Crystal record: Sr2HfPbO6 (R3)

Sr2HfPbO6 was modelled from Ca2ZrPbO6 (R3) by replacing Ca by Sr, then replacing Zr by Hf.

Our DFT code relaxed the cell in PBEsol, with our DFT code's soft PAW datasets, plane waves to 420 eV, Gaussian smearing of 0.02 eV. That geometry also served for G0W0@r2SCAN (VASP).

Computing times, on virtual CPUs of a shared AMD EPYC server
Method | k-points | One run
PBEsol (our DFT code) | 5×5×5 | 24 s on 1 CPU
r2SCAN (our DFT code) | 5×5×5 | 22 s on 1 CPU
HLE17 (VASP) | 5×5×5 | not given
CAM-B3LYP (VASP) | 3×3×3 | not given
HSE06 (our DFT code) | 3×3×3 | 47 s on 1 CPU
G0W0@r2SCAN (VASP) | 4×4×4 | not given
QSGW (VASP) | 2×2×2 | not given
G0W0+BSE (VASP) | 5×5×5 | not given
One run is the wall time to compute the 10-atom cell from scratch, at fixed geometry with those k-points, plus any analysis of its bands, orbitals and charges, which differs between methods. Semilocal runs correct the energies, forces and stresses of HSE06 (our DFT code) for a coarse k-mesh, and a single run's time leaves them out. The time of a method with +BSE in its name includes its semilocal bands and screening, but not the run whose gap it borrows.

A machine-learned potential finds that this structure, once disturbed, distorts and gains at least 12 meV per atom. The G0W0@r2SCAN gap is rough, as its basis and k-mesh aren't fully converged. Spin-orbit coupling is left out of the properties listed below, though the crystal holds Pb. A static permittivity above about 25 can be sensitive to the pseudopotential for Hf. Programs then differ by 10 to 40%, and two that agree can share an error.

{"space_group": "R3 (No. 146, hexagonal axes)", "abc_angstrom": [5.864, 5.864, 14.204], "angles": [90, 90, 120], "sites": [["O", "9b", 0.33, 0.242, 0.2043], ["O", "9b", 0.0149, 0.4294, 0.0349], ["Sr", "3a", 0, 0, 0.0253], ["Sr", "3a", 0, 0, 0.5239], ["Hf", "3a", 0, 0, 0.2816], ["Pb", "3a", 0, 0, 0.7816]]}

At 0 K, PBEsol finds no imaginary vibration at the zone centre. r2SCAN in our DFT code relaxes the crystal into a higher symmetry, or very nearly so.

Property | PBEsol | G0W0@r2SCAN
Band gap (eV) | 2.50 | 3.97
Formation energy (eV/atom) | −2.595 | n/a
Volume per atom (Å³) | 14.10 | n/a
Mean static permittivity | 48.0 | n/a

In PBEsol the gap is indirect; the valence edge is mainly O p; the conduction edge is mainly Pb s and O p. QSGW tends to overestimate gaps. The self-consistent QSGW in the program VASP gives a band gap of 5.24 eV. CAM-B3LYP typically makes a semiconductor's gap 2.5 eV too wide. The hybrid CAM-B3LYP in the program VASP disagrees on the band gap, giving 7.04 eV. Excitons were added by the Bethe-Salpeter equation (G0W0+BSE, in VASP), on r2SCAN bands moved rigidly to the gap of G0W0@r2SCAN. In tests, such excitons' binding energies lay 10 to 90% above those of published calculations. The ions are held still. In a polar crystal their screening weakens the real binding, at times severalfold if it is well under 1 eV. The equation's k-mesh and limited bands can put its refractive index 5% off, or 10% near the absorption edge. Too narrow a borrowed gap puts the excitons too low by as much, and an index too high. In G0W0+BSE, the lowest direct exciton's binding energy is 0.51 eV and the mean refractive index at 589 nm is 2.22. The binding energy counts from the smallest direct gap, and that exciton is dark or weak.